Relaxed structures: InGaO3

In InGaO3, one In atom in 8 was replaced by Mo or Sn. All runs used one cell of 40 atoms, in which the atoms and the lattice relaxed.

Mo substituting for In in InGaO3 (R32), 1 in 8, spin-polarized, relaxed in PBE (VASP):
{"group": "R3", "cell": {"a": 10.68, "c": 14.091}, "sites": [["Ga", "3a", 0, 0, 0.1054], ["Ga", "3a", 0, 0, 0.8945], ["Ga", "9b", 0.0005, 0.5004, 0.8952], ["Ga", "9b", 0.1665, 0.3342, 0.4395], ["In", "3a", 0, 0, 0.39], ["In", "9b", 0.0011, 0.5002, 0.6077], ["In", "9b", 0.0031, 0.502, 0.391], ["Mo", "3a", 0, 0, 0.5981], ["O", "9b", 0.0011, 0.6617, 0.4997], ["O", "9b", 0.0013, 0.1615, 0.5026], ["O", "9b", 0.0017, 0.3623, 0.0019], ["O", "9b", 0.0051, 0.1718, 0.8339], ["O", "9b", 0.0273, 0.831, 0.3347], ["O", "9b", 0.1403, 0.1389, 0.0003], ["O", "9b", 0.1665, 0.4948, 0.8341], ["O", "9b", 0.1748, 0.6928, 0.3301]]}

Sn substituting for In in InGaO3 (R32), 1 in 8, relaxed in PBE (VASP):
{"group": "R3", "cell": {"a": 10.718, "c": 14.178}, "sites": [["Ga", "3a", 0, 0, 0.105], ["Ga", "3a", 0, 0, 0.8954], ["Ga", "9b", 0.0008, 0.4999, 0.1069], ["Ga", "9b", 0.0024, 0.503, 0.8947], ["In", "3a", 0, 0, 0.3841], ["In", "9b", 0.0008, 0.4999, 0.393], ["In", "9b", 0.0026, 0.4995, 0.6084], ["O", "9b", 0.0003, 0.3634, 0.0018], ["O", "9b", 0.0021, 0.6618, 0.4996], ["O", "9b", 0.0035, 0.1714, 0.834], ["O", "9b", 0.0273, 0.829, 0.3338], ["O", "9b", 0.14, 0.1386, 0.0006], ["O", "9b", 0.158, 0.0018, 0.501], ["O", "9b", 0.1662, 0.4952, 0.8344], ["O", "9b", 0.172, 0.6899, 0.3299], ["Sn", "3a", 0, 0, 0.6011]]}
